Relaxed structures: Mg6ZnO7

A uniaxial stress strained Mg6ZnO7 along [0001]. Positive strain is tensile. Indices refer to the conventional cell of the ordered crystal (R-3m). On the cubic axes of the simpler crystal in which Mg and Zn aren't told apart, [0001] is of the type <111>. The atoms and the rest of the lattice relaxed, so that the only stress is the imposed one.

Mg6ZnO7 (R-3m), -1.6% uniaxial strain along [0001], relaxed in PBE (VASP):
{"group": "R-3m", "cell": {"a": 3.022, "c": 50.802}, "sites": [["Mg", "6c", 0, 0, 0.0712], ["Mg", "6c", 0, 0, 0.2146], ["Mg", "6c", 0, 0, 0.3571], ["O", "3a", 0, 0, 0], ["O", "6c", 0, 0, 0.1418], ["O", "6c", 0, 0, 0.2859], ["O", "6c", 0, 0, 0.4283], ["Zn", "3b", 0, 0, 0.5]]}

Mg6ZnO7 (R-3m), -0.8% uniaxial strain along [0001], relaxed in PBE (VASP):
{"group": "R-3m", "cell": {"a": 3.018, "c": 51.215}, "sites": [["Mg", "6c", 0, 0, 0.0712], ["Mg", "6c", 0, 0, 0.2147], ["Mg", "6c", 0, 0, 0.3571], ["O", "3a", 0, 0, 0], ["O", "6c", 0, 0, 0.1418], ["O", "6c", 0, 0, 0.2859], ["O", "6c", 0, 0, 0.4282], ["Zn", "3b", 0, 0, 0.5]]}

Mg6ZnO7 (R-3m), +0.8% uniaxial strain along [0001], relaxed in PBE (VASP):
{"group": "R-3m", "cell": {"a": 3.01, "c": 52.041}, "sites": [["Mg", "6c", 0, 0, 0.0711], ["Mg", "6c", 0, 0, 0.2147], ["Mg", "6c", 0, 0, 0.357], ["O", "3a", 0, 0, 0], ["O", "6c", 0, 0, 0.1417], ["O", "6c", 0, 0, 0.2859], ["O", "6c", 0, 0, 0.4282], ["Zn", "3b", 0, 0, 0.5]]}

Mg6ZnO7 (R-3m), +1.6% uniaxial strain along [0001], relaxed in PBE (VASP):
{"group": "R-3m", "cell": {"a": 3.006, "c": 52.454}, "sites": [["Mg", "6c", 0, 0, 0.0711], ["Mg", "6c", 0, 0, 0.2148], ["Mg", "6c", 0, 0, 0.357], ["O", "3a", 0, 0, 0], ["O", "6c", 0, 0, 0.1417], ["O", "6c", 0, 0, 0.2859], ["O", "6c", 0, 0, 0.4282], ["Zn", "3b", 0, 0, 0.5]]}

Mg6ZnO7 (R-3m), +1.6% uniaxial strain along [0001], other dimensions held, relaxed in PBE (VASP):
{"group": "R-3m", "cell": {"a": 3.014, "c": 52.454}, "sites": [["Mg", "6c", 0, 0, 0.0711], ["Mg", "6c", 0, 0, 0.2147], ["Mg", "6c", 0, 0, 0.357], ["O", "3a", 0, 0, 0], ["O", "6c", 0, 0, 0.1417], ["O", "6c", 0, 0, 0.2859], ["O", "6c", 0, 0, 0.4282], ["Zn", "3b", 0, 0, 0.5]]}
